Relaxed structures: Ga5AlPSb5

In Ga5AlPSb5, one Sb atom in 10 (site 5 of 5) was replaced by As, Se or Sn. All runs used one cell of 24 atoms, in which the atoms and the lattice relaxed.

As substituting for Sb (site 5 of 5) in Ga5AlPSb5 (P1), 1 in 10, relaxed in r2SCAN:
24
Lattice="2.4522 -4.2376 -6.9233 -2.4517 -4.2369 6.9231 -10.9798 2.1193 0.0192" pbc="T T T"
Ga -2.503 -4.225 -3.666
Ga -9.726 -4.228 -3.387
Al -6.165 -2.01 -3.422
Ga -9.595 -0.004 -3.352
Sb -0.039 -4.212 -2.663
Sb -3.675 -2.1 -2.597
Sb -7.261 -4.237 -2.531
As -7.273 0 -2.506
Ga -0.04 -4.24 -0.048
Ga -7.166 -0.001 0.008
Ga -3.788 -6.356 0.115
Ga -7.146 -4.238 0.088
Ga -3.796 -2.119 0.1
P -4.906 0 0.836
Sb -8.506 -6.351 0.861
Sb -1.246 -6.356 0.925
P -4.882 -4.238 0.87
Sb -8.509 -2.125 0.86
Sb -1.264 -2.117 0.9
Ga -4.882 -4.251 3.282
Al -8.601 -2.226 3.506
Sb -2.445 -4.258 4.276
Sb -6.095 -2.139 4.333
Ga -2.485 -4.233 6.883

As substituting for Sb (site 5 of 5) in Ga5AlPSb5 (P1), 1 in 10, relaxed in PBEsol:
24
Lattice="2.4509 -4.2215 -6.9112 -2.4491 -4.2185 6.91 -10.9521 2.1124 0.0262" pbc="T T T"
Ga -2.502 -4.208 -3.667
Ga -9.69 -4.206 -3.373
Al -6.141 -1.998 -3.417
Ga -9.561 -0.003 -3.34
Sb -0.047 -4.193 -2.662
Sb -3.659 -2.091 -2.582
Sb -7.232 -4.219 -2.518
As -7.252 0.001 -2.485
Ga -0.041 -4.222 -0.054
Ga -7.142 0 0.018
Ga -3.79 -6.329 0.122
Ga -7.119 -4.22 0.094
Ga -3.797 -2.11 0.108
P -4.891 0 0.836
Sb -8.487 -6.324 0.859
Sb -1.249 -6.33 0.926
P -4.866 -4.22 0.869
Sb -8.49 -2.117 0.859
Sb -1.267 -2.108 0.902
Ga -4.875 -4.233 3.269
Al -8.573 -2.218 3.5
Sb -2.447 -4.241 4.264
Sb -6.074 -2.13 4.336
Ga -2.484 -4.213 6.865

Se substituting for Sb (site 5 of 5) in Ga5AlPSb5 (P1), 1 in 10, relaxed in r2SCAN:
24
Lattice="2.4562 -4.2885 -6.9665 -2.4431 -4.2484 6.9464 -11.0246 2.1511 0.0057" pbc="T T T"
Ga -2.536 -4.253 -3.689
Ga -9.762 -4.253 -3.454
Al -6.144 -2.054 -3.482
Ga -9.747 -0.01 -3.487
Sb -0.047 -4.278 -2.677
Sb -7.291 -4.264 -2.566
Sb -3.677 -2.105 -2.594
Se -7.3 0.001 -2.555
Ga -0.03 -4.248 -0.051
Ga -3.834 -6.386 0.116
Ga -7.12 -4.257 0.071
Ga -3.847 -2.125 0.12
Ga -7.165 0.021 0.18
Sb -8.531 -6.354 0.823
Sb -1.245 -6.405 0.837
Sb -8.529 -2.156 0.831
P -4.871 -4.262 0.859
Sb -1.284 -2.131 0.885
P -4.887 0.013 0.852
Ga -4.9 -4.265 3.27
Al -8.577 -2.181 3.48
Sb -2.441 -4.274 4.278
Sb -6.095 -2.149 4.362
Ga -2.481 -4.263 6.9

Se substituting for Sb (site 5 of 5) in Ga5AlPSb5 (P1), 1 in 10, relaxed in PBEsol:
24
Lattice="2.4463 -4.2676 -6.9328 -2.445 -4.2502 6.9226 -10.9721 2.1311 0.0144" pbc="T T T"
Ga -2.548 -4.248 -3.675
Al -6.118 -2.05 -3.458
Ga -9.689 -0.019 -3.452
Ga -9.718 -4.248 -3.419
Sb -0.062 -4.258 -2.675
Sb -3.653 -2.095 -2.572
Sb -7.255 -4.257 -2.542
Se -7.268 -0.003 -2.51
Ga -0.051 -4.241 -0.056
Ga -3.826 -6.382 0.135
Ga -7.085 -4.257 0.082
Ga -3.83 -2.129 0.13
Ga -7.144 0.002 0.194
Sb -1.245 -6.393 0.845
Sb -8.502 -6.344 0.826
Sb -8.505 -2.171 0.829
P -4.864 0.001 0.845
P -4.845 -4.256 0.862
Sb -1.28 -2.125 0.888
Ga -4.88 -4.269 3.26
Al -8.548 -2.198 3.476
Sb -2.434 -4.266 4.261
Sb -6.065 -2.163 4.357
Ga -2.485 -4.268 6.871

Sn substituting for Sb (site 5 of 5) in Ga5AlPSb5 (P1), 1 in 10, relaxed in r2SCAN:
24
Lattice="2.4717 -4.2697 -6.9785 -2.461 -4.227 6.9562 -11.1141 2.1382 0.001" pbc="T T T"
Sb -6.133 -2.162 -6.145
Ga -2.469 -4.26 -3.67
Al -6.162 -2.113 -3.517
Ga -9.853 -4.241 -3.45
Ga -9.81 0.024 -3.423
Sb -0.036 -4.245 -2.673
Sb -7.385 -4.246 -2.563
Sb -3.693 -2.147 -2.623
Sn -7.384 -0.011 -2.566
Ga -0.022 -4.252 -0.042
Ga -7.179 0.017 0.029
Ga -3.836 -6.37 0.081
Ga -7.228 -4.241 0.08
Ga -3.841 -2.118 0.095
Sb -8.598 -2.098 0.822
Sb -1.29 -6.369 0.897
P -4.948 -4.243 0.861
Sb -1.28 -2.124 0.895
P -4.938 0.004 0.889
Ga -4.975 -4.228 3.29
Al -8.639 -2.098 3.456
Sb -2.53 -4.24 4.288
Sb -6.175 -2.102 4.344
Ga -2.494 -4.215 6.921

Sn substituting for Sb (site 5 of 5) in Ga5AlPSb5 (P1), 1 in 10, relaxed in PBEsol:
24
Lattice="2.4609 -4.2509 -6.9435 -2.4491 -4.226 6.9324 -11.0794 2.1346 -0.0075" pbc="T T T"
Ga -2.465 -4.249 -3.653
Al -6.134 -2.107 -3.502
Ga -9.818 -4.225 -3.434
Ga -9.78 0.03 -3.415
Sb -0.039 -4.23 -2.662
Sb -3.672 -2.138 -2.604
Sn -7.365 -0.004 -2.553
Sb -7.358 -4.233 -2.548
Ga -0.025 -4.242 -0.038
Ga -7.147 0.013 0.04
Ga -3.837 -6.353 0.093
Ga -7.197 -4.231 0.087
Ga -3.84 -2.114 0.103
Sb -8.57 -6.372 0.8
Sb -8.573 -2.093 0.805
Sb -1.293 -6.353 0.898
P -4.928 -4.233 0.859
Sb -1.281 -2.119 0.892
P -4.916 0.004 0.883
Ga -4.962 -4.221 3.274
Al -8.604 -2.102 3.435
Sb -2.524 -4.232 4.268
Sb -6.148 -2.101 4.333
Ga -2.487 -4.215 6.896
